Mg3PdAl (Pmmn)

This crystal was built from Mg3PdGa (Pmmn) by replacing Ga by Al.

Method
r2SCAN: meta-GGA DFT (our DFT code), gave the structure
HISS+SOC: hybrid DFT (our DFT code), at the r2SCAN geometry
PET-MAD-S 1.6: machine-learned potential, relaxed for itself

Computing times, on virtual CPUs of a shared AMD EPYC server
Method | k-points | One run
r2SCAN (our DFT code) | 7×4×6 | 71 s on 1 CPU
r2SCAN (VASP) | 7×4×6 | not given
LAK (VASP) | 7×4×6 | not given
HSE06 (our DFT code) | 7×4×6 | 78 s on 6 CPUs
HISS+SOC (our DFT code) | 7×4×6 | 3.8 min on 16 CPUs
PET-MAD-S 1.6 | n/a | under 1 s on 1 CPU
One run is the wall time to compute the 10-atom cell from scratch, at fixed geometry with those k-points, plus any analysis of its bands, orbitals and charges, which differs between methods.

A machine-learned potential finds that this structure, once disturbed, distorts and gains at least 16 meV per atom. HISS+SOC tends to make a metal's bands too wide and its moments too large, so a GGA is often nearer to measurement. HISS is a doubly range-separated hybrid on PBE, with exact exchange only at middle range. The density of states is a broadened average over interpolated bands, and can be 20% or more from the value at the Fermi level itself. The k-mesh alone can make changes of about 3% in the density of states, so its trend here is hardly resolved.

Structure
The crystal is orthorhombic (Pmmn). Its primitive cell in POSCAR format:
Mg3PdAl
1.0
4.5558 0 0
0 7.9345 0
0 0 5.3255
Mg Al Pd
6 2 2
Direct
0.5 0.5 0.2411
0 0 0.7589
0.5 0.3076 0.7216
0 0.1924 0.2784
0.5 0.6924 0.7216
0 0.8076 0.2784
0.5 0 0.0441
0 0.5 0.9559
0.5 0 0.5108
0 0.5 0.4892

Properties
Formation energy (eV/atom): r2SCAN gives −0.331, PET-MAD-S 1.6 gives −0.338
Volume per atom (Å³): r2SCAN gives 19.25, PET-MAD-S 1.6 gives 19.14
Bulk modulus (GPa): PET-MAD-S 1.6 gives 64
Density of states within 0.4 eV of E_F (states/eV per atom): r2SCAN gives 0.35, HISS+SOC gives 0.30

It has no band gap in r2SCAN. It has none in HSE06 or HISS+SOC either.

Stability
At 0 K, PET-MAD-S 1.6 finds it unstable, with imaginary vibration in a supercell of 80 atoms (down to 50i cm⁻¹).